Relaxed structures: In4Ga4S3Se5

In In4Ga4S3Se5, every In atom was replaced by Li, Cu, Au or Tl. Each began in the structure of In4Ga4S3Se5, and the atoms and the lattice relaxed within its symmetry.

In4Ga4S3Se5 (P3m1), relaxed in LDA (SIESTA):
{"group": "P3m1", "cell": {"a": 3.798, "c": 31.809}, "sites": [["Ga", "1b", "1/3", "2/3", 0.6608], ["Ga", "1c", "2/3", "1/3", 0.3367], ["Ga", "1c", "2/3", "1/3", 0.4129], ["Ga", "1c", "2/3", "1/3", 0.8302], ["In", "1b", "1/3", "2/3", 0.0924], ["In", "1b", "1/3", "2/3", 0.1786], ["In", "1b", "1/3", "2/3", 0.5797], ["In", "1c", "2/3", "1/3", 0.9114], ["S", "1b", "1/3", "2/3", 0.3058], ["S", "1b", "1/3", "2/3", 0.4439], ["S", "1c", "2/3", "1/3", 0.2169], ["Se", "1b", "1/3", "2/3", 0.7937], ["Se", "1b", "1/3", "2/3", 0.9553], ["Se", "1c", "2/3", "1/3", 0.0484], ["Se", "1c", "2/3", "1/3", 0.5359], ["Se", "1c", "2/3", "1/3", 0.6974]]}

Li4Ga4S3Se5 (P3m1), unstable to distortion according to a learned potential, relaxed in LDA (SIESTA):
{"group": "P3m1", "cell": {"a": 3.747, "c": 26.52}, "sites": [["Ga", "1b", "1/3", "2/3", 0.6542], ["Ga", "1c", "2/3", "1/3", 0.3202], ["Ga", "1c", "2/3", "1/3", 0.4116], ["Ga", "1c", "2/3", "1/3", 0.8529], ["Li", "1b", "1/3", "2/3", 0.0986], ["Li", "1b", "1/3", "2/3", 0.1909], ["Li", "1b", "1/3", "2/3", 0.5418], ["Li", "1c", "2/3", "1/3", 0.9656], ["S", "1b", "1/3", "2/3", 0.2822], ["S", "1b", "1/3", "2/3", 0.4489], ["S", "1c", "2/3", "1/3", 0.1541], ["Se", "1b", "1/3", "2/3", 0.8003], ["Se", "1b", "1/3", "2/3", 0.9225], ["Se", "1c", "2/3", "1/3", 0.0651], ["Se", "1c", "2/3", "1/3", 0.5841], ["Se", "1c", "2/3", "1/3", 0.7069]]}

Cu4Ga4S3Se5 (P3m1), unstable to distortion according to a learned potential, relaxed in LDA (SIESTA):
{"group": "P3m1", "cell": {"a": 3.763, "c": 26.542}, "sites": [["Cu", "1b", "1/3", "2/3", 0.0911], ["Cu", "1b", "1/3", "2/3", 0.1856], ["Cu", "1b", "1/3", "2/3", 0.574], ["Cu", "1c", "2/3", "1/3", 0.9658], ["Ga", "1b", "1/3", "2/3", 0.6625], ["Ga", "1c", "2/3", "1/3", 0.3109], ["Ga", "1c", "2/3", "1/3", 0.4024], ["Ga", "1c", "2/3", "1/3", 0.8631], ["S", "1b", "1/3", "2/3", 0.2724], ["S", "1b", "1/3", "2/3", 0.4392], ["S", "1c", "2/3", "1/3", 0.1639], ["Se", "1b", "1/3", "2/3", 0.815], ["Se", "1b", "1/3", "2/3", 0.9424], ["Se", "1c", "2/3", "1/3", 0.054], ["Se", "1c", "2/3", "1/3", 0.5501], ["Se", "1c", "2/3", "1/3", 0.7076]]}

Au4Ga4S3Se5 (P3m1), unstable to distortion according to a learned potential, relaxed in LDA (SIESTA):
{"group": "P3m1", "cell": {"a": 3.716, "c": 30.136}, "sites": [["Au", "1b", "1/3", "2/3", 0.0869], ["Au", "1b", "1/3", "2/3", 0.1757], ["Au", "1b", "1/3", "2/3", 0.5832], ["Au", "1c", "2/3", "1/3", 0.9187], ["Ga", "1b", "1/3", "2/3", 0.6639], ["Ga", "1c", "2/3", "1/3", 0.3305], ["Ga", "1c", "2/3", "1/3", 0.4109], ["Ga", "1c", "2/3", "1/3", 0.8385], ["S", "1b", "1/3", "2/3", 0.2967], ["S", "1b", "1/3", "2/3", 0.4452], ["S", "1c", "2/3", "1/3", 0.2012], ["Se", "1b", "1/3", "2/3", 0.7985], ["Se", "1b", "1/3", "2/3", 0.9693], ["Se", "1c", "2/3", "1/3", 0.0383], ["Se", "1c", "2/3", "1/3", 0.539], ["Se", "1c", "2/3", "1/3", 0.7035]]}

Tl4Ga4S3Se5 (P3m1), relaxed in LDA (SIESTA):
{"group": "P3m1", "cell": {"a": 3.846, "c": 31.718}, "sites": [["Ga", "1b", "1/3", "2/3", 0.6616], ["Ga", "1c", "2/3", "1/3", 0.3369], ["Ga", "1c", "2/3", "1/3", 0.4134], ["Ga", "1c", "2/3", "1/3", 0.8287], ["S", "1b", "1/3", "2/3", 0.3069], ["S", "1b", "1/3", "2/3", 0.4437], ["S", "1c", "2/3", "1/3", 0.2211], ["Se", "1b", "1/3", "2/3", 0.7929], ["Se", "1b", "1/3", "2/3", 0.9574], ["Se", "1c", "2/3", "1/3", 0.0448], ["Se", "1c", "2/3", "1/3", 0.5332], ["Se", "1c", "2/3", "1/3", 0.6975], ["Tl", "1b", "1/3", "2/3", 0.0916], ["Tl", "1b", "1/3", "2/3", 0.18], ["Tl", "1b", "1/3", "2/3", 0.5797], ["Tl", "1c", "2/3", "1/3", 0.9106]]}

Li4Ga4S3Se5 (P3m1), held on the lattice of In4Ga4S3Se5, relaxed in PBE+D3(BJ) (GPAW):
{"group": "P3m1", "cell": {"a": 3.831, "c": 32.334}, "sites": [["Ga", "1b", "1/3", "2/3", 0.7186], ["Ga", "1c", "2/3", "1/3", 0.2603], ["Ga", "1c", "2/3", "1/3", 0.3369], ["Ga", "1c", "2/3", "1/3", 0.8809], ["Li", "1b", "1/3", "2/3", 0.0779], ["Li", "1b", "1/3", "2/3", 0.1541], ["Li", "1b", "1/3", "2/3", 0.6286], ["Li", "1c", "2/3", "1/3", 0.9713], ["S", "1b", "1/3", "2/3", 0.2295], ["S", "1b", "1/3", "2/3", 0.3667], ["S", "1c", "2/3", "1/3", 0.125], ["Se", "1b", "1/3", "2/3", 0.839], ["Se", "1b", "1/3", "2/3", 0.9397], ["Se", "1c", "2/3", "1/3", 0.0535], ["Se", "1c", "2/3", "1/3", 0.658], ["Se", "1c", "2/3", "1/3", 0.7599]]}

Li4Ga4S3Se5 (P3m1), held on the lattice of In4Ga4S3Se5, relaxed in LDA (SIESTA):
{"group": "P3m1", "cell": {"a": 3.798, "c": 31.807}, "sites": [["Ga", "1b", "1/3", "2/3", 0.7148], ["Ga", "1c", "2/3", "1/3", 0.2643], ["Ga", "1c", "2/3", "1/3", 0.3407], ["Ga", "1c", "2/3", "1/3", 0.8783], ["Li", "1b", "1/3", "2/3", 0.0794], ["Li", "1b", "1/3", "2/3", 0.1575], ["Li", "1b", "1/3", "2/3", 0.6224], ["Li", "1c", "2/3", "1/3", 0.9713], ["S", "1b", "1/3", "2/3", 0.2335], ["S", "1b", "1/3", "2/3", 0.3709], ["S", "1c", "2/3", "1/3", 0.1283], ["Se", "1b", "1/3", "2/3", 0.835], ["Se", "1b", "1/3", "2/3", 0.9371], ["Se", "1c", "2/3", "1/3", 0.0548], ["Se", "1c", "2/3", "1/3", 0.6541], ["Se", "1c", "2/3", "1/3", 0.7574]]}
